Sn3Pb5Si4 (P3m1)

This crystal was modelled from Sn3Ge5Si4 (P3m1; itself made from Ge by substitution) by replacing Ge by Pb.

How was it computed?
We optimised the atoms and lattice with plane-wave PBEsol in VASP, keeping the symmetry. For comparison we relaxed it with the machine-learned potential PET-MAD-S 1.6.

Computing times, on virtual CPUs of a shared Intel Xeon server
Method | k-points | One run
PBEsol (VASP) | 9×9×2 | 3.9 min on 4 CPUs
PET-MAD-S 1.6 | n/a | under 1 s on 1 CPU
One run is the wall time to compute the 12-atom cell from scratch, at fixed geometry with those k-points, plus any analysis of its bands, orbitals and charges, which differs between methods.

An atom moved by 1.6 Å as the cell relaxed, so its bonds may not be those that it was built with. The cell's proportions changed by 49% as it relaxed. A machine-learned potential finds that this structure, once disturbed, distorts and gains at least 72 meV per atom. The density of states is a broadened average over interpolated bands, and can be 20% or more from the value at the Fermi level itself.

Where are the atoms?
The crystal is trigonal (P3m1). Its primitive cell in extended XYZ format, in Å:
12
Lattice="3.7861 0 0 -1.893 -3.2788 0 0 0 -28.0187" pbc="T T T"
Si 0 0 -26.901
Si 0 -2.186 -23.054
Si 0 0 -18.886
Si 0 -2.186 -27.688
Pb 0 -2.186 -20.391
Pb 0 -2.186 -13.361
Pb 0 0 -16.112
Pb 0 0 -8.075
Pb 0 0 -4.76
Sn 0 0 -24.292
Sn 0 -2.186 -10.287
Sn 0 -2.186 -2.324

What does the calculation predict?
Formation energy (eV/atom): PBEsol gives 0.318, PET-MAD-S 1.6 gives 0.330
Volume per atom (Å³): PBEsol gives 28.98, PET-MAD-S 1.6 gives 31.13
Density of states within 0.4 eV of E_F (states/eV per atom): PBEsol gives 0.44

It has no band gap in PBEsol, and the states at the Fermi level are mainly Pb p and Sn p.

What is known of its stability?
At 0 K, PET-MAD-S 1.6 finds a vibration that is very soft or unstable. In PBEsol it is unstable against its elements.